Magnetic moments of RbFeO2 (Pna21)

The starting structure is Materials Project mp-755536.

VASP relaxed the atoms and the lattice in PBE+U, with PBE PAW potentials (O, Fe_pv, Rb_sv), a 520 eV cutoff, Gaussian smearing of 0.05 eV, U = 5.3 eV on Fe d and 4×3×4 k-points along the computed cell's own vectors. r2SCAN was run once at that geometry, with no U, from the same starting spins. The spins are collinear and spin–orbit coupling is left out, so no moment has an orbital part. An atom's moment is the part within a sphere round it, so the atoms' moments needn't add up to the cell's. In a test, such moments on V to Ni lay typically 0.2 to 0.4 μB from measured ordered moments. In a test, a search of spin orders like the one below ended with antiparallel spins for three in four known antiferromagnets, and with parallel ones for seven in eight ferromagnets.

Computing times, on virtual CPUs of a shared server
Method | k-points | Work | Runs | Total CPU time
PBE+U (VASP) | 4×3×4 | 1 cell of 16 atoms, relaxed | 10 | 2 h
r2SCAN (VASP) | 4×3×4 | 1 cell of 16 atoms, fixed geometry | 1 | 41 min
A total includes any relaxation, mostly from another method's geometry, and further runs for band edges, spin states, other properties or references, whose cells and meshes can differ.

The PBE+U formation energy is against the pure elements, each relaxed by the same method but with no U on Fe. It includes the fitted corrections of Wang et al. (2021) that the Materials Project uses: −0.687 eV for each O and −2.256 eV for each Fe. In a test on known compounds, such values lay typically 0.05 eV per atom from measured enthalpies, and over 0.18 in one case of ten. It doesn't show whether the crystal is stable against other compounds.

Property | Method and value
Net spin moment of the 16-atom cell | PBE+U gives 0.00 μB, r2SCAN gives 0.00 μB
Formation energy | PBE+U gives −1.785 eV/atom
Volume | PBE+U gives 18.05 Å³ per atom

In PBE+U the state given has antiparallel spins that cancel, and a gap at the computed k-points. Its spins started with sizes of 5 μB on Fe. The crystal was first relaxed from a start with parallel spins, and two other patterns of signs were then tried at that geometry. The lower lay 263 meV per atom of Fe below the first state, so it was relaxed in its turn and is the one given. The first had parallel spins, with a net moment of 20.00 μB for this cell. An order that wasn't tried may lie lower. The relaxation kept the symmetry of the atoms and their starting spins. Any distortions of under 0.02 Å were then averaged out.

The crystal is orthorhombic (Pna21). Its 16-atom cell in JSON:
{"lattice_angstrom": [[5.9642, 0.0, 0.0], [0.0, 8.1598, 0.0], [0.0, 0.0, 5.935]], "species": ["O", "O", "O", "O", "O", "O", "O", "O", "Fe", "Fe", "Fe", "Fe", "Rb", "Rb", "Rb", "Rb"], "fractional": [[0.4909, 0.4517, 0.2972], [0.344, 0.8031, 0.4573], [0.156, 0.3031, 0.9573], [0.0091, 0.9517, 0.7972], [0.9909, 0.0483, 0.2972], [0.844, 0.6969, 0.4573], [0.656, 0.1969, 0.9573], [0.5091, 0.5483, 0.7972], [0.4556, 0.374, 0.9993], [0.0444, 0.874, 0.4993], [0.9556, 0.126, 0.9993], [0.5444, 0.626, 0.4993], [0.4432, 0.8775, 0.9858], [0.0568, 0.3775, 0.4858], [0.9432, 0.6225, 0.9858], [0.5568, 0.1225, 0.4858]]}

Spin moments in μB, in the same order of atoms:
PBE+U: 0.00 0.00 0.00 0.00 0.00 0.00 0.00 0.00 4.11 4.11 −4.11 −4.11 0.00 0.00 0.00 0.00
r2SCAN: 0.00 0.00 0.00 0.00 0.00 0.00 0.00 0.00 3.82 3.82 −3.82 −3.82 0.00 0.00 0.00 0.00